Computed properties of Nb4CO2N (P4/mmm)

Nb4CO2N was modelled from TiC (Fm-3m) by replacing 50% of the C by O in an ordered pattern, then making a 2 + 2 superlattice of C and N (001) planes, then replacing Ti by Nb.

Method
We optimised the atoms and lattice with plane-wave r2SCAN in VASP, keeping the symmetry. For comparison we relaxed it with PBEsol (VASP) and the machine-learned potential MACE-MPA-0.

Computing times, on virtual CPUs of a shared Intel Xeon server
Method | k-points | One run
r2SCAN (VASP) | 10×10×2 | not given
r2SCAN (GPAW) | 10×10×2 | 10 min on 8 CPUs
PBEsol (VASP) | 10×10×2 | not given
mTASK (VASP) | 10×10×2 | not given
MACE-MPA-0 | n/a | under 1 s on 1 CPU
PBEsol+DMFT (w2dynamics) | 12×12×2 | not given
One run is the wall time to compute the 16-atom cell from scratch, at fixed geometry with those k-points, plus any analysis of its bands, orbitals and charges, which differs between methods. DMFT's k-points and times are for primitive cells, which can have fewer atoms, and one run covers its bands and all the iterations of its loop.

A machine-learned potential finds that this structure, once disturbed, distorts and gains at least 78 meV per atom. The formation energy's elemental references include diamond-cubic C. The density of states is a broadened average over interpolated bands, and can be 20% or more from the value at the Fermi level itself.

Structure
The crystal is tetragonal (P4/mmm). Its primitive cell in POSCAR format:
Nb4CO2N
1.0
3.0574 0 0
0 3.0574 0
0 0 19.8139
N C O Nb
2 2 4 8
Direct
0 0 0.1328
0 0 0.3672
0 0 0.633
0 0 0.867
0.5 0.5 0.0326
0.5 0.5 0.25
0.5 0.5 0.4674
0.5 0.5 0.75
0 0 0.9741
0 0 0.25
0 0 0.5259
0 0 0.75
0.5 0.5 0.1348
0.5 0.5 0.3652
0.5 0.5 0.6356
0.5 0.5 0.8644

Properties
Property | r2SCAN | PBEsol | MACE-MPA-0
Formation energy (eV/atom) | −1.254 | −1.224 | −1.174
Volume per atom (Å³) | 11.58 | 11.20 | 11.16
Density of states within 0.4 eV of E_F (states/eV per atom) | 0.49 | 0.53 | n/a

It has no band gap in r2SCAN, and the states at the Fermi level are mainly Nb d. Dynamical mean-field theory (PBEsol+DMFT in w2dynamics; U = 3.1 eV and J = 0.48 eV on Nb d; a static U of 6 eV on N p and 8 eV on O p) describes the paramagnet at 600 K. Such results depend on U and J, and some true Mott insulators stay metals. The paramagnet is a Fermi liquid. It has a mass enhancement of 1.1 and no large unscreened d moment.

Stability
At 0 K, MACE-MPA-0 finds it unstable, with imaginary vibration at the zone centre (down to 147i cm⁻¹).